Monoclinic Na2PdO3 from first principles

The starting structure is a calculated one from the Open Quantum Materials Database.

Structure relaxed by PBEsol in the program VASP. Also run on that structure: G0W0@PBEsol (VASP). Relaxed separately: the machine-learned potential MACE-MPA-0.

Computing times, on virtual CPUs of a shared Intel Xeon server
Method | k-points | One run
PBEsol (VASP) | 6×6×5 | not given
r2SCAN (Quantum ESPRESSO) | 6×6×5 | 6 min on 16 CPUs
HSE06 (Quantum ESPRESSO) | 3×3×3 | 17 min on 16 CPUs
CAM-B3LYP (VASP) | 3×3×3 | not given
G0W0@PBEsol (VASP) | 4×4×3 | not given
QSGW (VASP) | 2×2×2 | not given
RPA@r2SCAN (VASP) | n/a | not given
MACE-MPA-0 | n/a | under 1 s on 1 CPU
PBEsol+DMFT (w2dynamics) | 8×8×6 | not given
One run is the wall time to compute the 12-atom cell from scratch, at fixed geometry with those k-points, plus any analysis of its bands, orbitals and charges, which differs between methods. Semilocal runs correct the energies, forces and stresses of CAM-B3LYP (VASP) for a coarse k-mesh, and a single run's time leaves them out. The RPA's time for a cell covers about twenty starts of its program, on the primitive cell and several k-meshes, which count as one run. DMFT's k-points and times are for primitive cells, which can have fewer atoms, and one run covers its bands and all the iterations of its loop.

The G0W0@PBEsol k-mesh misses a band edge, which was reached by a step of 0.10 eV along the PBEsol bands.

The crystal is monoclinic (C2/m). Its primitive cell in POSCAR format:
Na2PdO3
1.0
2.6902 -4.6598 -0.0033
2.6902 4.6598 -0.0033
-1.8176 0 5.2971
O Na Pd
6 4 2
Direct
0.207 0.207 0.7079
0.793 0.793 0.2921
0.0653 0.4301 0.2925
0.9347 0.5699 0.7075
0.5699 0.9347 0.7075
0.4301 0.0653 0.2925
0 0 0
0.5 0.5 0.5
0.6592 0.3408 0
0.3408 0.6592 0
0.8331 0.1669 0.5
0.1669 0.8331 0.5

Band gap (eV): PBEsol gives 1.05, G0W0@PBEsol gives 2.32
Formation energy (eV/atom): PBEsol gives −1.173
Volume per atom (Å³): PBEsol gives 11.06, MACE-MPA-0 gives 11.66
Mean static permittivity: PBEsol gives 11.2
Bulk modulus (GPa): PBEsol gives 102, MACE-MPA-0 gives 87

In PBEsol the gap is indirect; the valence edge is mainly O p and Pd d; the conduction edge is mainly Pd d and O p. QSGW tends to overestimate gaps. The self-consistent QSGW in the program VASP gives a band gap of 3.58 eV. CAM-B3LYP typically makes a semiconductor's gap 2.5 eV too wide. The hybrid CAM-B3LYP in the program VASP disagrees on the band gap, giving 5.92 eV. Dynamical mean-field theory (PBEsol+DMFT in w2dynamics; U = 5.2 eV and J = 0.7 eV on Pd d; a static U of 8 eV on O p) describes the paramagnet at 600 K. Such results depend on U and J, and a gap is typically 0.6 eV off. The paramagnet is an insulator, whose states are 47% Pd d just below the gap and 56% just above. It has a gap of about 2.0 eV and no large unscreened d moment.

At 0 K, PBEsol finds no imaginary vibration at the zone centre. The RPA's numerical error is about 5 meV per atom in a crystal with a clear gap and 15 in one without, or at times three times that, so it doesn't resolve smaller differences. In RPA@r2SCAN (VASP), at the PBEsol geometry and so with some strain energy, this crystal's formation energy from the elements is −1.243 eV/atom.